Crystal record: RbK4CuSb2 (R-3m)

The starting structure is a calculated one from the Open Quantum Materials Database.

How was it computed?
Structure relaxed by r2SCAN in our DFT code. Also run on that structure: the hybrid HSE06 (our DFT code). Relaxed separately: PBEsol (our DFT code) and the machine-learned potential SevenNet-l3i5.

Computing times, on virtual CPUs of a shared AMD EPYC server
Method | k-points | One run
r2SCAN (our DFT code) | 5×5×5 | 50 s on 1 CPU
r2SCAN (VASP) | 5×5×5 | not given
PBEsol (our DFT code) | 5×5×5 | 28 s on 1 CPU
SCAN+rVV10 (VASP) | 5×5×5 | not given
r2SCAN+D4 (our DFT code) | 5×5×5 | 23 s on 1 CPU
HSEsol (our DFT code) | 3×3×3 | 49 s on 1 CPU
HSE06 (our DFT code) | 3×3×3 | 43 s on 1 CPU
SevenNet-l3i5 | n/a | under 1 s on 1 CPU
One run is the wall time to compute the 8-atom cell from scratch, at fixed geometry with those k-points, plus any analysis of its bands, orbitals and charges, which differs between methods.

Spin-orbit coupling is left out of the properties listed below, though the crystal holds Sb.

Where are the atoms?
The crystal is trigonal, R-3m (No. 166, hexagonal axes), with a = 5.970 Å, c = 28.313 Å. Its sites are K 6c (0, 0, 0.1364), 6c (0, 0, 0.2828); Cu 3b (0, 0, 1/2); Rb 3a (0, 0, 0); Sb 6c (0, 0, 0.4125).

What does the calculation predict?
Property | Method and value
Band gap (eV) | r2SCAN gives 1.28, HSE06 gives 1.41, PBEsol gives 0.84
Formation energy (eV/atom) | r2SCAN gives −0.493, PBEsol gives −0.349, SevenNet-l3i5 gives −0.380
Volume per atom (Å³) | r2SCAN gives 36.42, PBEsol gives 35.43, SevenNet-l3i5 gives 37.69
Bulk modulus (GPa) | PBEsol gives 17
Harmonic-mean electron mass (m_e) | r2SCAN gives 0.219, PBEsol gives 0.188
Harmonic-mean hole mass (m_e) | r2SCAN gives 0.94, PBEsol gives 0.85
Shear modulus (GPa) | PBEsol gives 5
Highest TO phonon at Γ (cm⁻¹) | PBEsol gives 245, SevenNet-l3i5 gives 258

In r2SCAN the gap is indirect.

What is known of its stability?
At 0 K, PBEsol finds no imaginary vibration at the zone centre, though SevenNet-l3i5 finds it unstable against strain.